Relaxed structures: WMoS4

One point defect at a time was put into WMoS4: S vacancy (site 4 of 4); Mo vacancy; W-on-Mo antisite. The perfect cell has 24 atoms. Its lattice was held, and the atoms relaxed.

A neutral S vacancy (site 4 of 4) in WMoS4 (R3m), 24-atom cell, relaxed in PBE+D3(BJ) (VASP):
{"group": "R3m", "cell": {"a": 6.309, "c": 36.072}, "sites": [["Mo", "3a", 0, 0, 0.4994], ["Mo", "9b", 0.1691, 0.3382, 0.8327], ["S", "3a", 0, 0, 0.2089], ["S", "3a", 0, 0, 0.6235], ["S", "3a", 0, 0, 0.7107], ["S", "9b", 0.0009, 0.5004, 0.7108], ["S", "9b", 0.0017, 0.5008, 0.1229], ["S", "9b", 0.1669, 0.3337, 0.9567], ["S", "9b", 0.1697, 0.3395, 0.5424], ["W", "3a", 0, 0, 0.0003], ["W", "9b", 0.0002, 0.5001, 0.0005]]}

A neutral Mo vacancy in WMoS4 (R3m), 24-atom cell, spin-polarized, relaxed in PBE+D3(BJ) (VASP):
{"group": "R3m", "cell": {"a": 6.309, "c": 36.072}, "sites": [["Mo", "9b", 0.0056, 0.5028, 0.4992], ["S", "3a", 0, 0, 0.123], ["S", "3a", 0, 0, 0.2087], ["S", "3a", 0, 0, 0.6232], ["S", "3a", 0, 0, 0.7106], ["S", "9b", 0.0003, 0.5001, 0.7104], ["S", "9b", 0.0042, 0.5021, 0.124], ["S", "9b", 0.1667, 0.3335, 0.9565], ["S", "9b", 0.1685, 0.337, 0.5426], ["W", "3a", 0, 0, 0], ["W", "9b", 0.1668, 0.3335, 0.3335]]}

A neutral W-on-Mo antisite in WMoS4 (R3m), 24-atom cell, relaxed in PBE+D3(BJ) (VASP):
{"group": "R3m", "cell": {"a": 6.309, "c": 36.072}, "sites": [["Mo", "9b", 0.1671, 0.3342, 0.8332], ["S", "3a", 0, 0, 0.1232], ["S", "3a", 0, 0, 0.2099], ["S", "3a", 0, 0, 0.623], ["S", "3a", 0, 0, 0.7102], ["S", "9b", 0, 0.5, 0.7102], ["S", "9b", 0, 0.5, 0.2099], ["S", "9b", 0, 0.5, 0.1231], ["S", "9b", 0.1667, 0.3334, 0.9563], ["W", "3a", 0, 0, 0.4998], ["W", "3a", 0, 0, 0.9999], ["W", "9b", 0, 0.5, 0.9999]]}
